Relaxed structures: SnSeO5

Hydrostatic pressure was applied to SnSeO5. The atoms and the lattice relaxed at each pressure.

SnSeO5 (C2/c), relaxed in LAK (VASP):
{"group": "C2/c", "cell": {"a": 7.008, "b": 8.757, "c": 7.176, "beta": 113.95}, "sites": [["O", "4e", 0, 0.0795, 0.25], ["O", "8f", 0.1061, 0.2226, 0.627], ["O", "8f", 0.1791, 0.4388, 0.9208], ["Se", "4e", 0, 0.33, 0.75], ["Sn", "4a", 0, 0, 0]]}

SnSeO5 (C2/c), at 1.5 GPa, relaxed in r2SCAN (VASP):
{"group": "C2/c", "cell": {"a": 6.914, "b": 8.7, "c": 7.138, "beta": 113.92}, "sites": [["O", "4e", 0, 0.0843, 0.25], ["O", "8f", 0.1132, 0.2203, 0.632], ["O", "8f", 0.178, 0.4368, 0.9249], ["Se", "4e", 0, 0.3279, 0.75], ["Sn", "4a", 0, 0, 0]]}

SnSeO5 (C2/c), at 1.5 GPa, relaxed in PBEsol (VASP):
{"group": "C2/c", "cell": {"a": 6.915, "b": 8.745, "c": 7.123, "beta": 114.15}, "sites": [["O", "4e", 0, 0.0875, 0.25], ["O", "8f", 0.1181, 0.2187, 0.6342], ["O", "8f", 0.1781, 0.4352, 0.9292], ["Se", "4e", 0, 0.3259, 0.75], ["Sn", "4a", 0, 0, 0]]}

SnSeO5 (C2/c), at 3 GPa, relaxed in r2SCAN (VASP):
{"group": "C2/c", "cell": {"a": 6.845, "b": 8.612, "c": 7.094, "beta": 113.51}, "sites": [["O", "4e", 0, 0.0872, 0.25], ["O", "8f", 0.1176, 0.2205, 0.6345], ["O", "8f", 0.1764, 0.4388, 0.9277], ["Se", "4e", 0, 0.3293, 0.75], ["Sn", "4a", 0, 0, 0]]}

SnSeO5 (C2/c), at 3 GPa, relaxed in PBEsol (VASP):
{"group": "C2/c", "cell": {"a": 6.841, "b": 8.649, "c": 7.075, "beta": 113.69}, "sites": [["O", "4e", 0, 0.0905, 0.25], ["O", "8f", 0.1229, 0.2189, 0.6369], ["O", "8f", 0.1764, 0.4374, 0.9321], ["Se", "4e", 0, 0.3275, 0.75], ["Sn", "4a", 0, 0, 0]]}

SnSeO5 (C2/c), at 6 GPa, relaxed in r2SCAN (VASP):
{"group": "C2/c", "cell": {"a": 6.742, "b": 8.45, "c": 7.013, "beta": 112.8}, "sites": [["O", "4e", 0, 0.0925, 0.25], ["O", "8f", 0.1248, 0.221, 0.6386], ["O", "8f", 0.1738, 0.4426, 0.9322], ["Se", "4e", 0, 0.3324, 0.75], ["Sn", "4a", 0, 0, 0]]}

SnSeO5 (C2/c), at 6 GPa, relaxed in PBEsol (VASP):
{"group": "C2/c", "cell": {"a": 6.735, "b": 8.47, "c": 6.988, "beta": 112.94}, "sites": [["O", "4e", 0, 0.0961, 0.25], ["O", "8f", 0.1302, 0.2197, 0.6413], ["O", "8f", 0.1736, 0.4419, 0.9367], ["Se", "4e", 0, 0.331, 0.75], ["Sn", "4a", 0, 0, 0]]}

SnSeO5 (C2/c), at 6 GPa, relaxed in LAK (VASP):
{"group": "C2/c", "cell": {"a": 6.768, "b": 8.424, "c": 7.012, "beta": 112.39}, "sites": [["O", "4e", 0, 0.0902, 0.25], ["O", "8f", 0.1225, 0.2235, 0.6364], ["O", "8f", 0.1735, 0.4462, 0.931], ["Se", "4e", 0, 0.3358, 0.75], ["Sn", "4a", 0, 0, 0]]}
